Computed properties of HfTaV (Imma)

This crystal was built from HfTaW (Imma) by replacing W by V.

We optimised the atoms and lattice with plane-wave r2SCAN, keeping the symmetry. For comparison we relaxed it with the hybrid HSE06.

Computing times, on virtual CPUs of a shared Intel Xeon server
Method | k-points | One run
r2SCAN | 9×9×9 | 2.2 min on 1 CPU
r2SCAN+SOC | 9×9×9 | 2 min on 4 CPUs
HSE06 | 7×7×7 | 74 s on 6 CPUs
HISS+SOC | 7×7×7 | 9.5 min on 16 CPUs
PBEsol+DMFT (w2dynamics) | 8×8×8 | not given
One run is the wall time to compute the 6-atom cell from scratch, at fixed geometry with those k-points, plus any analysis of its bands, orbitals and charges, which differs between methods. DMFT's k-points and times are for primitive cells, which can have fewer atoms, and one run covers its bands and all the iterations of its loop.

The plasma energy is the unscreened one, from the bands' slopes on the Fermi surface, which was sampled on a fine grid of its own, and not on the k-mesh. It is not the plasmon's energy, which is shifted by transitions between bands. Among metals that have been measured, Drude fits to optical data mostly come within 10% of such values for simple and noble metals. They are up to about 40% lower for transition metals and their compounds, and lower still for strongly correlated ones. The mean over directions is a root mean square. Spin-orbit coupling can matter with Hf and Ta: in tests on metals with 5d elements, it lowered the plasma energy by 5% typically and 17% at most. The product ρλ of resistivity and mean free path follows from the Fermi surface alone, which was sampled on a fine grid of its own, and not on the k-mesh. It assumes one mean free path λ for all electrons, and gives neither ρ nor λ by itself. The smaller it is, the less resistivity a thin film's or wire's surfaces add. As a guide to real films it is rough: among metals that have been measured, fits to resistivity against thickness match it for some, and are larger for most, at times tenfold. The mean over directions is a harmonic one. Spin-orbit coupling can matter with Hf and Ta: in tests on W and Pt, it raised ρλ by 10 to 25%. HSE06 tends to make a metal's bands too wide and its moments too large, so a GGA is often nearer to measurement.

The crystal is orthorhombic, Imma (No. 74), with a = 5.340 Å, b = 5.590 Å, c = 7.244 Å. Its sites are Hf 4e (0, 1/4, 0.380); Ta 4a (0, 0, 0); V 4d (1/4, 1/4, 3/4).

At 0 K, PBEsol in a DFT program finds it unstable, with imaginary vibration at the zone centre (down to 89i cm⁻¹). In r2SCAN it is unstable against its elements.

Method | Formation energy (eV/atom) | Volume per atom (Å³) | Drude plasma energy (mean over directions), in eV | Resistivity times mean free path, ρλ (mean over directions), in 10⁻¹⁶ Ω m²
r2SCAN | 0.081 | 18.02 | 3.63 | 7.94
HSE06 | 0.107 | 18.10 | n/a | n/a

It has no band gap in r2SCAN, and the states at the Fermi level are mainly V d and Hf d. It has none in HSE06 or HISS+SOC either. Dynamical mean-field theory (PBEsol+DMFT in w2dynamics; U = 4.9 eV and J = 0.64 eV on V d) describes the paramagnet at 600 K. Such results depend on U and J. The paramagnet is a Fermi liquid. It has a mass enhancement of 1.3 and no large unscreened d moment.